Relaxed structures: Cd2Mn3O8

Films of Cd2Mn3O8 with (110) faces were cut to different thicknesses. Each has the bulk's composition, and bare surfaces. The in-plane lattice was held at the bulk's, and all atoms relaxed.

Cd2Mn3O8 (C2/m), spin-polarized, not the ground state, relaxed in HSE06:
{"group": "C2/m", "cell": {"a": 10.8, "b": 5.788, "c": 4.92, "beta": 108.89}, "sites": [["Cd", "4i", 0.2207, 0.5, 0.1599], ["Mn", "2a", 0, 0, 0], ["Mn", "4h", 0, 0.2585, 0.5], ["O", "4i", 0.096, 0, 0.3994], ["O", "4i", 0.1015, 0.5, 0.4497], ["O", "8j", 0.1017, 0.2219, 0.8876]]}

The (110) surface of Cd2Mn3O8 (C2/m), 5.0 Å film, spin-polarized, not the ground state, relaxed in HSE06:
13
Lattice="4.9202 0.0052 0 -1.7526 5.8702 0 0 0 16.9892" pbc="T T F"
O 0.044 5.254 6.535
O 4.12 2.673 6.877
Cd 0.009 0.541 7.077
Mn 0.569 3.844 7.291
O 2.263 4.539 7.785
O 1.556 2.13 8.023
Mn 3.165 3.005 8.495
O -0.147 3.874 8.966
O 4.067 1.47 9.204
Mn 0.84 2.16 9.698
Cd 1.4 5.464 9.912
O 2.21 3.336 10.113
O 1.365 0.75 10.455

The (110) surface of Cd2Mn3O8 (C2/m), 5.0 Å film, spin-polarized, not the ground state, relaxed in PBEsol:
13
Lattice="4.9109 0.0008 0 -1.7544 5.8461 0 0 0 16.9892" pbc="T T F"
O 0.042 5.253 6.562
O 4.105 2.658 6.873
Cd 0.008 0.551 7.09
Mn 0.573 3.827 7.298
O 2.263 4.527 7.779
O 1.537 2.132 8.003
Mn 3.156 2.989 8.495
O -0.136 3.845 8.987
O 4.049 1.451 9.211
Mn 0.828 2.15 9.691
Cd 1.393 5.425 9.899
O 2.207 3.32 10.116
O 1.36 0.724 10.427

The (110) surface of Cd2Mn3O8 (C2/m), 5.0 Å film, spin-polarized, not the ground state, relaxed in r2SCAN:
13
Lattice="4.9269 -0.0035 0 -1.7653 5.8708 0 0 0 16.9892" pbc="T T F"
O 0.045 5.281 6.556
O 4.115 2.675 6.866
Cd 0.006 0.552 7.084
Mn 0.57 3.848 7.292
O 2.266 4.541 7.789
O 1.545 2.128 8.01
Mn 3.164 2.998 8.495
O -0.145 3.871 8.979
O 4.062 1.454 9.2
Mn 0.83 2.151 9.698
Cd 1.394 5.447 9.905
O 2.213 3.321 10.124
O 1.356 0.718 10.433

The (110) surface of Cd2Mn3O8 (C2/m), 10.0 Å film, spin-polarized, not the ground state, relaxed in HSE06:
26
Lattice="4.9202 0.0052 0 -1.7526 5.8702 0 0 0 22.014" pbc="T T F"
O 0.046 5.252 6.541
O 4.091 2.703 6.842
Cd 0.034 0.552 7.073
Mn 0.555 3.837 7.301
O 2.245 4.543 7.8
O 1.509 2.138 8.023
Mn 3.114 2.978 8.43
O -0.166 3.857 8.986
O 4.054 1.466 9.101
Mn 0.694 2.247 9.789
Cd 1.434 5.495 9.908
O 2.226 3.298 10.089
O 1.314 0.668 10.489
O 0.092 2.465 11.525
O 2.347 5.711 11.925
Cd 3.14 3.514 12.105
Mn 0.712 0.886 12.225
O 2.272 1.673 12.913
O -0.181 5.147 13.028
Mn 3.212 0.161 13.584
O -0.103 0.995 13.991
O 2.329 4.466 14.214
Mn -0.901 5.167 14.713
Cd 1.372 2.582 14.941
O 2.236 0.436 15.172
O -0.392 3.752 15.473

The (110) surface of Cd2Mn3O8 (C2/m), 10.0 Å film, spin-polarized, not the ground state, relaxed in PBEsol:
26
Lattice="4.9109 0.0008 0 -1.7544 5.8461 0 0 0 22.014" pbc="T T F"
O 0.042 5.264 6.559
O 4.076 2.7 6.842
Cd 0.03 0.569 7.09
Mn 0.549 3.838 7.315
O 2.237 4.545 7.803
O 1.489 2.139 8.017
Mn 3.1 2.97 8.429
O -0.166 3.854 9.005
O 4.03 1.46 9.11
Mn 0.683 2.244 9.794
Cd 1.421 5.468 9.914
O 2.22 3.297 10.093
O 1.306 0.652 10.478
O 0.095 2.466 11.536
O 2.337 5.669 11.921
Cd 3.136 3.498 12.1
Mn 0.718 0.874 12.22
O 2.281 1.66 12.904
O -0.188 5.111 13.009
Mn 3.211 0.15 13.585
O -0.088 0.98 13.997
O 2.32 4.42 14.211
Mn -0.902 5.127 14.699
Cd 1.37 2.55 14.924
O 2.235 0.42 15.172
O -0.396 3.701 15.455

The (110) surface of Cd2Mn3O8 (C2/m), 10.0 Å film, spin-polarized, not the ground state, relaxed in r2SCAN:
26
Lattice="4.9269 -0.0035 0 -1.7653 5.8708 0 0 0 22.014" pbc="T T F"
O 0.05 5.287 6.555
O 4.093 2.711 6.83
Cd 0.032 0.568 7.078
Mn 0.557 3.851 7.3
O 2.25 4.554 7.801
O 1.504 2.139 8.012
Mn 3.116 2.977 8.427
O -0.163 3.871 8.995
O 4.05 1.459 9.102
Mn 0.691 2.248 9.791
Cd 1.42 5.484 9.905
O 2.234 3.296 10.094
O 1.308 0.653 10.48
O 0.095 2.476 11.534
O 2.331 5.701 11.92
Cd 3.144 3.513 12.109
Mn 0.711 0.881 12.223
O 2.28 1.667 12.912
O -0.199 5.129 13.019
Mn 3.214 0.149 13.587
O -0.101 0.991 14.002
O 2.315 4.444 14.213
Mn -0.919 5.15 14.714
Cd 1.37 2.562 14.936
O 2.237 0.416 15.184
O -0.413 3.714 15.459

The (110) surface of Cd2Mn3O8 (C2/m), 15.1 Å film, spin-polarized, not the ground state, relaxed in HSE06:
39
Lattice="4.9202 0.0052 0 -1.7526 5.8702 0 0 0 27.0387" pbc="T T F"
O 0.043 5.244 6.535
O 4.088 2.695 6.837
Cd 0.033 0.546 7.069
Mn 0.552 3.828 7.294
O 2.242 4.536 7.793
O 1.507 2.131 8.021
Mn 3.111 2.971 8.427
O -0.168 3.853 8.98
O 4.052 1.461 9.096
Mn 0.691 2.243 9.79
Cd 1.418 5.488 9.884
O 2.226 3.292 10.087
O 1.307 0.665 10.492
O 0.092 2.465 11.521
O 2.32 5.737 11.892
Cd 3.159 3.521 12.095
Mn 0.701 0.874 12.224
O 2.253 1.673 12.917
O -0.22 5.152 13.032
Mn 3.162 0.134 13.519
O -0.129 0.981 14.006
O 2.318 4.465 14.122
Mn -1.05 5.26 14.815
Cd 1.411 2.617 14.944
O 2.25 0.402 15.147
O -0.442 3.669 15.518
O 3.264 5.474 16.547
O 2.344 2.846 16.952
Cd 3.153 0.651 17.155
Mn -1.041 3.89 17.249
O 0.519 4.677 17.942
O -0.182 2.281 18.059
Mn 1.46 3.167 18.612
O 3.063 4.007 19.018
O 2.329 1.602 19.246
Mn 4.019 2.31 19.745
Cd -0.382 5.587 19.97
O 0.483 3.443 20.202
O 4.528 0.894 20.504

The (110) surface of Cd2Mn3O8 (C2/m), 15.1 Å film, spin-polarized, not the ground state, relaxed in PBEsol:
39
Lattice="4.9109 0.0008 0 -1.7544 5.8461 0 0 0 27.0387" pbc="T T F"
O 0.04 5.266 6.56
O 4.074 2.703 6.843
Cd 0.029 0.574 7.092
Mn 0.546 3.84 7.314
O 2.234 4.548 7.802
O 1.488 2.141 8.022
Mn 3.098 2.973 8.433
O -0.168 3.859 9.005
O 4.029 1.465 9.111
Mn 0.681 2.249 9.802
Cd 1.403 5.47 9.892
O 2.221 3.302 10.098
O 1.301 0.661 10.491
O 0.094 2.477 11.537
O 2.308 5.71 11.889
Cd 3.153 3.515 12.098
Mn 0.7 0.875 12.228
O 2.253 1.676 12.921
O -0.231 5.12 13.026
Mn 3.156 0.131 13.519
O -0.124 0.986 14.013
O 2.304 4.431 14.118
Mn -1.054 5.232 14.811
Cd 1.404 2.593 14.941
O 2.249 0.398 15.15
O -0.448 3.63 15.501
O 3.256 5.447 16.548
O 2.336 2.806 16.941
Cd 3.154 0.637 17.147
Mn -1.035 3.857 17.237
O 0.527 4.643 17.928
O -0.186 2.248 18.033
Mn 1.459 3.134 18.606
O 3.069 3.966 19.017
O 2.322 1.559 19.237
Mn 4.011 2.268 19.725
Cd -0.383 5.533 19.947
O 0.483 3.405 20.196
O 4.517 0.841 20.479

The (110) surface of Cd2Mn3O8 (C2/m), 15.1 Å film, spin-polarized, not the ground state, relaxed in r2SCAN:
39
Lattice="4.9269 -0.0035 0 -1.7653 5.8708 0 0 0 27.0387" pbc="T T F"
O 0.049 5.284 6.547
O 4.092 2.708 6.823
Cd 0.033 0.568 7.072
Mn 0.556 3.847 7.291
O 2.249 4.552 7.791
O 1.505 2.137 8.009
Mn 3.116 2.976 8.421
O -0.163 3.872 8.986
O 4.051 1.461 9.096
Mn 0.691 2.25 9.79
Cd 1.407 5.483 9.878
O 2.236 3.298 10.09
O 1.305 0.657 10.482
O 0.097 2.482 11.528
O 2.309 5.733 11.884
Cd 3.165 3.528 12.099
Mn 0.702 0.877 12.221
O 2.262 1.677 12.915
O -0.234 5.14 13.025
Mn 3.166 0.128 13.519
O -0.127 0.991 14.014
O 2.305 4.451 14.124
Mn -1.063 5.254 14.818
Cd 1.401 2.6 14.94
O 2.257 0.395 15.154
O -0.458 3.649 15.51
O 3.261 5.471 16.557
O 2.33 2.83 16.949
Cd 3.159 0.645 17.161
Mn -1.052 3.881 17.249
O 0.515 4.667 17.943
O -0.197 2.259 18.052
Mn 1.451 3.151 18.617
O 3.062 3.991 19.03
O 2.317 1.576 19.248
Mn 4.01 2.281 19.748
Cd -0.394 5.563 19.967
O 0.474 3.42 20.216
O 4.517 0.844 20.492
